Relaxed structures: Ge3C4

In Ge3C4, one Ge atom in 18 (site 4 of 6) was replaced by Si, P or Ga. All runs used one cell of 42 atoms, in which the atoms and the lattice relaxed.

Ge3C4 (Cm), relaxed in r2SCAN:
{"group": "Cm", "cell": {"a": 14.616, "b": 2.706, "c": 10.696, "beta": 127.35}, "sites": [["C", "2a", 0.015, 0, 0.0428], ["C", "2a", 0.0386, 0, 0.2009], ["C", "2a", 0.062, 0.5, 0.0207], ["C", "2a", 0.164, 0, 0.35], ["C", "2a", 0.2314, 0.5, 0.3698], ["C", "2a", 0.3, 0, 0.1363], ["C", "2a", 0.3507, 0.5, 0.5235], ["C", "2a", 0.3986, 0, 0.5901], ["Ge", "2a", 0.0374, 0.5, 0.8112], ["Ge", "2a", 0.1328, 0, 0.5234], ["Ge", "2a", 0.2235, 0, 0.905], ["Ge", "2a", 0.2333, 0.5, 0.1805], ["Ge", "2a", 0.3455, 0.5, 0.8364], ["Ge", "2a", 0.4672, 0, 0.2595]]}

Ge3C4 (Cm), relaxed in PBEsol:
{"group": "Cm", "cell": {"a": 14.597, "b": 2.695, "c": 10.585, "beta": 127.18}, "sites": [["C", "2a", 0.016, 0, 0.0435], ["C", "2a", 0.0389, 0, 0.2022], ["C", "2a", 0.0613, 0.5, 0.0202], ["C", "2a", 0.1638, 0, 0.3508], ["C", "2a", 0.23, 0.5, 0.371], ["C", "2a", 0.3001, 0, 0.1347], ["C", "2a", 0.3497, 0.5, 0.5234], ["C", "2a", 0.3974, 0, 0.5891], ["Ge", "2a", 0.0376, 0.5, 0.81], ["Ge", "2a", 0.1352, 0, 0.53], ["Ge", "2a", 0.2236, 0, 0.9009], ["Ge", "2a", 0.2326, 0.5, 0.1799], ["Ge", "2a", 0.3467, 0.5, 0.8325], ["Ge", "2a", 0.4673, 0, 0.262]]}

Si substituting for Ge (site 4 of 6) in Ge3C4 (Cm), 1 in 18, relaxed in r2SCAN:
42
Lattice="0 8.1094 0 7.1536 4.0547 -1.5102 -2.5668 -4.0547 -8.1236" pbc="T T T"
Ge 0.929 0 -8.053
Ge 0.954 2.701 -8.035
Ge 0.954 5.409 -8.035
Ge 3.176 1.343 -7.7
Ge 3.17 4.055 -7.703
Ge 3.176 6.766 -7.7
Ge -1.125 -1.33 -7.002
Ge -1.125 1.33 -7.002
Ge -1.077 4.055 -6.998
C 4.155 1.352 -5.993
C 4.155 4.055 -5.992
C 4.155 6.758 -5.993
C 4.537 2.703 -5.496
C 4.537 5.406 -5.496
C 4.545 8.109 -5.503
Ge 0.541 2.6 -4.665
Ge 0.541 5.51 -4.665
Si 0.414 0 -4.537
C 5.538 2.7 -4.371
C 5.538 5.409 -4.371
C 5.561 8.109 -4.397
C -0.734 0 -2.881
C -0.731 2.695 -2.891
C -0.731 5.414 -2.891
Ge 1.662 1.351 -2.587
Ge 1.661 4.055 -2.648
Ge 1.662 6.759 -2.587
Ge 4.65 8.109 -2.555
Ge 4.646 2.705 -2.544
Ge 4.646 5.405 -2.544
C 3.478 4.055 -1.929
C 3.491 6.76 -1.919
C 3.491 9.459 -1.919
C 0.372 0 -1.805
C 0.372 2.704 -1.826
C 0.372 5.405 -1.826
C 6.363 5.405 -1.517
C 6.357 8.109 -1.527
C 6.363 10.814 -1.517
C -0.016 0 -0.353
C -0.022 2.706 -0.37
C -0.022 5.404 -0.37

Si substituting for Ge (site 4 of 6) in Ge3C4 (Cm), 1 in 18, relaxed in PBEsol:
42
Lattice="0 8.0757 0 7.1572 4.0378 -1.4674 -2.5986 -4.0378 -8.0379" pbc="T T T"
Ge 0.894 0 -7.892
Ge 0.899 2.692 -7.906
Ge 0.899 5.383 -7.906
Ge 3.137 1.347 -7.583
Ge 3.136 4.038 -7.587
Ge 3.137 6.729 -7.583
Ge -1.178 -1.331 -6.876
Ge -1.178 1.331 -6.876
Ge -1.153 4.038 -6.881
C 4.149 1.346 -5.9
C 4.149 4.038 -5.899
C 4.149 6.73 -5.9
C 4.539 2.692 -5.417
C 4.539 5.384 -5.417
C 4.543 8.076 -5.422
Ge 0.504 2.628 -4.672
Ge 0.504 5.448 -4.672
Si 0.418 0 -4.547
C 5.56 2.69 -4.32
C 5.56 5.386 -4.32
C 5.575 8.076 -4.337
C -0.731 0 -2.868
C -0.735 2.688 -2.868
C -0.735 5.388 -2.868
Ge 1.665 1.343 -2.59
Ge 1.668 4.038 -2.616
Ge 1.665 6.733 -2.59
Ge 4.652 2.696 -2.494
Ge 4.652 5.38 -2.494
Ge 4.658 8.076 -2.505
C 3.472 4.038 -1.86
C 3.479 6.732 -1.881
C 3.479 9.42 -1.881
C 0.37 0 -1.797
C 0.371 2.691 -1.816
C 0.371 5.384 -1.816
C 6.373 5.384 -1.472
C 6.372 8.076 -1.481
C 6.373 10.767 -1.472
C -0.031 0 -0.354
C -0.03 2.692 -0.367
C -0.03 5.384 -0.367

P substituting for Ge (site 4 of 6) in Ge3C4 (Cm), 1 in 18, relaxed in r2SCAN:
42
Lattice="0.0778 8.156 0.0922 7.1752 4.1302 -1.4419 -2.6261 -4.1958 -8.1805" pbc="T T T"
Ge 0.86 2.46 -8.065
Ge 0.959 -0.237 -8.043
Ge 0.91 5.158 -7.995
Ge 3.092 1.454 -7.641
Ge 3.194 4.145 -7.632
Ge 3.222 6.736 -7.606
Ge -1.112 -1.521 -7.052
Ge -1.121 1.15 -7.024
Ge -1.107 3.837 -6.948
C 4.13 1.419 -5.954
C 4.182 4.139 -5.922
C 4.204 6.851 -5.901
C 4.531 2.786 -5.436
C 4.603 5.492 -5.427
C 4.578 8.206 -5.386
Ge 0.142 5.482 -4.79
Ge 0.718 2.798 -4.555
P 0.601 -0.329 -4.398
C 5.53 2.751 -4.306
C 5.627 5.472 -4.331
C 5.588 8.189 -4.268
C -0.692 -0.043 -2.88
C -0.682 2.719 -2.852
C -0.736 5.421 -2.841
Ge 1.646 1.401 -2.571
Ge 4.656 2.723 -2.479
Ge 1.683 4.058 -2.544
Ge 4.697 5.43 -2.486
Ge 1.673 6.839 -2.428
Ge 4.706 8.161 -2.445
C 3.527 6.781 -1.898
C 0.386 0.025 -1.76
C 3.515 4.077 -1.847
C 0.417 5.427 -1.836
C 3.557 9.506 -1.804
C 0.397 2.726 -1.749
C 6.371 5.51 -1.394
C 6.421 8.225 -1.408
C 6.454 10.934 -1.375
C -0.038 0.017 -0.331
C -0.011 2.72 -0.305
C 0.048 5.43 -0.343

P substituting for Ge (site 4 of 6) in Ge3C4 (Cm), 1 in 18, relaxed in PBEsol:
42
Lattice="0.0343 8.0988 0.0469 7.153 4.0713 -1.4485 -2.6119 -4.1079 -8.1074" pbc="T T T"
Ge 0.896 -0.117 -7.972
Ge 0.893 2.573 -7.963
Ge 0.897 5.268 -7.905
Ge 3.117 1.38 -7.607
Ge 3.165 4.081 -7.604
Ge 3.167 6.734 -7.587
Ge -1.191 -1.376 -6.952
Ge -1.156 1.28 -6.928
Ge -1.154 3.965 -6.9
C 4.135 1.374 -5.915
C 4.159 4.073 -5.903
C 4.165 6.768 -5.89
C 4.522 2.727 -5.416
C 4.567 5.417 -5.422
C 4.541 8.113 -5.392
Ge 0.169 5.383 -4.785
Ge 0.639 2.633 -4.608
P 0.557 -0.309 -4.412
C 5.532 2.705 -4.302
C 5.6 5.405 -4.338
C 5.56 8.102 -4.292
C -0.697 -0.037 -2.876
C -0.708 2.694 -2.86
C -0.757 5.383 -2.844
Ge 1.661 1.406 -2.563
Ge 1.669 4.062 -2.626
Ge 4.644 2.707 -2.473
Ge 4.667 5.393 -2.497
Ge 1.657 6.788 -2.477
Ge 4.667 8.109 -2.463
C 3.473 4.055 -1.86
C 3.494 6.743 -1.889
C 0.381 0.031 -1.769
C 0.374 2.723 -1.779
C 0.377 5.397 -1.831
C 3.507 9.448 -1.804
C 6.357 5.452 -1.435
C 6.383 8.152 -1.44
C 6.401 10.842 -1.42
C 0.002 5.415 -0.358
C -0.047 0.033 -0.345
C -0.033 2.726 -0.34

Ga substituting for Ge (site 4 of 6) in Ge3C4 (Cm), 1 in 18, relaxed in r2SCAN (doubtful: two programs disagree under PBEsol):
42
Lattice="0 8.1103 0 7.1233 4.0551 -1.511 -2.5667 -4.0551 -8.1877" pbc="T T T"
Ge 0.951 0 -8.081
Ge 0.95 2.702 -8.089
Ge 0.95 5.408 -8.089
Ge 3.218 1.32 -7.762
Ge 3.218 6.79 -7.762
Ge 3.174 4.055 -7.746
Ge -1.112 -1.362 -7.075
Ge -1.112 1.362 -7.075
Ge -1.125 4.055 -7.087
C 4.136 1.35 -6.018
C 4.127 4.055 -6.017
C 4.136 6.761 -6.018
C 4.499 2.697 -5.51
C 4.499 5.413 -5.51
C 4.523 8.11 -5.518
Ga 0.166 0 -4.833
Ge 0.598 2.62 -4.635
Ge 0.598 5.49 -4.635
C 5.496 2.7 -4.384
C 5.496 5.41 -4.384
C 5.531 8.11 -4.404
C -0.785 0 -2.891
C -0.729 2.696 -2.897
C -0.729 5.414 -2.897
Ge 1.655 1.363 -2.627
Ge 1.655 4.055 -2.593
Ge 1.655 6.747 -2.627
Ge 4.621 8.11 -2.553
Ge 4.616 2.697 -2.546
Ge 4.616 5.413 -2.546
C 0.353 0 -1.895
C 3.472 4.055 -1.906
C 3.463 6.762 -1.899
C 3.463 9.458 -1.899
C 0.372 2.702 -1.824
C 0.372 5.409 -1.824
C 6.345 5.406 -1.547
C 6.33 8.11 -1.526
C 6.345 10.815 -1.547
C 0.003 0 -0.411
C -0.02 2.707 -0.376
C -0.02 5.403 -0.376

Ga substituting for Ge (site 4 of 6) in Ge3C4 (Cm), 1 in 18, relaxed in PBEsol (doubtful: two programs disagree under PBEsol):
42
Lattice="0 8.058 0 7.1249 4.029 -1.4742 -2.5986 -4.029 -8.1361" pbc="T T T"
Ge 0.915 0 -7.958
Ge 0.901 2.688 -7.983
Ge 0.901 5.37 -7.983
Ge 3.186 1.336 -7.68
Ge 3.172 4.029 -7.674
Ge 3.186 6.722 -7.68
Ge -1.186 -1.347 -6.996
Ge -1.186 1.347 -6.996
Ge -1.19 4.029 -6.989
C 4.131 1.342 -5.952
C 4.131 6.716 -5.952
C 4.127 4.029 -5.95
C 4.501 2.682 -5.455
C 4.501 5.376 -5.455
C 4.518 8.058 -5.465
Ga 0.208 0 -4.808
Ge 0.552 2.629 -4.663
Ge 0.552 5.429 -4.663
C 5.54 8.058 -4.368
C 5.512 2.683 -4.348
C 5.512 5.375 -4.348
C -0.785 0 -2.87
C -0.738 2.68 -2.889
C -0.738 5.378 -2.889
Ge 1.655 1.342 -2.636
Ge 1.656 4.029 -2.587
Ge 1.655 6.716 -2.636
Ge 4.622 2.681 -2.507
Ge 4.622 5.377 -2.507
Ge 4.627 8.058 -2.519
C 0.345 0 -1.871
C 3.446 6.719 -1.854
C 3.446 9.397 -1.854
C 0.366 2.681 -1.832
C 3.457 4.029 -1.848
C 0.366 5.377 -1.832
C 6.351 5.371 -1.51
C 6.342 8.058 -1.504
C 6.351 10.745 -1.51
C -0.016 0 -0.403
C -0.031 2.687 -0.389
C -0.031 5.371 -0.389
